Relaxed structures: Hf5In3

In Hf5In3, every Hf atom was replaced by Sc, Ti or Nb. Each began in the structure of Hf5In3, and the atoms and the lattice relaxed within its symmetry.

Hf5In3 (Cmmm), relaxed in PBEsol:
{"group": "Cmmm", "cell": {"a": 8.648, "b": 8.912, "c": 4.365}, "sites": [["Hf", "2a", 0, 0, 0], ["Hf", "4e", 0.25, 0.25, 0], ["Hf", "4j", 0, 0.237, 0.5], ["In", "2b", 0, 0.5, 0], ["In", "4h", 0.2471, 0.5, 0.5]]}

Hf5In3 (Cmmm), relaxed in HISS:
{"group": "Cmmm", "cell": {"a": 8.711, "b": 9.039, "c": 4.434}, "sites": [["Hf", "2a", 0, 0, 0], ["Hf", "4e", 0.25, 0.25, 0], ["Hf", "4j", 0, 0.2368, 0.5], ["In", "2b", 0, 0.5, 0], ["In", "4h", 0.2489, 0.5, 0.5]]}

Sc5In3 (Cmmm), relaxed in r2SCAN (doubtful: it relaxed to a cell whose proportions differ from the given one's by over 8%):
{"group": "Cmmm", "cell": {"a": 7.499, "b": 10.075, "c": 4.894}, "sites": [["In", "2b", 0, 0.5, 0], ["In", "4j", 0, 0.2133, 0.5], ["Sc", "2a", 0, 0, 0], ["Sc", "4e", 0.25, 0.25, 0], ["Sc", "4h", 0.2188, 0.5, 0.5]]}

Ti5In3 (Cmmm), relaxed in HISS:
{"group": "Cmmm", "cell": {"a": 8.326, "b": 8.531, "c": 4.148}, "sites": [["In", "2b", 0, 0.5, 0], ["In", "4h", 0.2483, 0, 0.5], ["Ti", "2a", 0, 0, 0], ["Ti", "4e", 0.25, 0.25, 0], ["Ti", "4j", 0, 0.2316, 0.5]]}

Nb5In3 (Cmmm), relaxed in PBEsol:
{"group": "Cmmm", "cell": {"a": 8.91, "b": 8.931, "c": 3.741}, "sites": [["In", "2b", 0, 0.5, 0], ["In", "4j", 0, 0.2461, 0.5], ["Nb", "2a", 0, 0, 0], ["Nb", "4e", 0.25, 0.25, 0], ["Nb", "4h", 0.2422, 0, 0.5]]}

Nb5In3 (Cmmm), relaxed in HSE06:
{"group": "Cmmm", "cell": {"a": 8.975, "b": 8.986, "c": 3.758}, "sites": [["In", "2b", 0, 0.5, 0], ["In", "4j", 0, 0.2455, 0.5], ["Nb", "2a", 0, 0, 0], ["Nb", "4e", 0.25, 0.25, 0], ["Nb", "4h", 0.2424, 0, 0.5]]}

Nb5In3 (Cmmm), relaxed in HISS:
{"group": "Cmmm", "cell": {"a": 8.958, "b": 8.962, "c": 3.757}, "sites": [["In", "2b", 0, 0.5, 0], ["In", "4j", 0, 0.2455, 0.5], ["Nb", "2a", 0, 0, 0], ["Nb", "4e", 0.25, 0.25, 0], ["Nb", "4h", 0.2431, 0, 0.5]]}

Nb5In3 (Cmmm), held on the lattice of Hf5In3, relaxed in PBEsol:
{"group": "Cmmm", "cell": {"a": 8.648, "b": 8.912, "c": 4.365}, "sites": [["In", "2b", 0, 0.5, 0], ["In", "4h", 0.2434, 0, 0.5], ["Nb", "2a", 0, 0, 0], ["Nb", "4e", 0.25, 0.25, 0], ["Nb", "4j", 0, 0.2415, 0.5]]}

Nb5In3 (Cmmm), held on the lattice of Hf5In3, relaxed in r2SCAN:
{"group": "Cmmm", "cell": {"a": 8.722, "b": 9.002, "c": 4.407}, "sites": [["In", "2b", 0, 0.5, 0], ["In", "4h", 0.2425, 0, 0.5], ["Nb", "2a", 0, 0, 0], ["Nb", "4e", 0.25, 0.25, 0], ["Nb", "4j", 0, 0.2424, 0.5]]}

Nb5In3 (Cmmm), held on the lattice of Hf5In3, relaxed in HSE06:
{"group": "Cmmm", "cell": {"a": 8.715, "b": 9.053, "c": 4.438}, "sites": [["In", "2b", 0, 0.5, 0], ["In", "4h", 0.2413, 0, 0.5], ["Nb", "2a", 0, 0, 0], ["Nb", "4e", 0.25, 0.25, 0], ["Nb", "4j", 0, 0.2417, 0.5]]}

Nb5In3 (Cmmm), held on the lattice of Hf5In3, relaxed in HISS:
{"group": "Cmmm", "cell": {"a": 8.713, "b": 9.04, "c": 4.432}, "sites": [["In", "2b", 0, 0.5, 0], ["In", "4h", 0.2392, 0, 0.5], ["Nb", "2a", 0, 0, 0], ["Nb", "4e", 0.25, 0.25, 0], ["Nb", "4j", 0, 0.2442, 0.5]]}
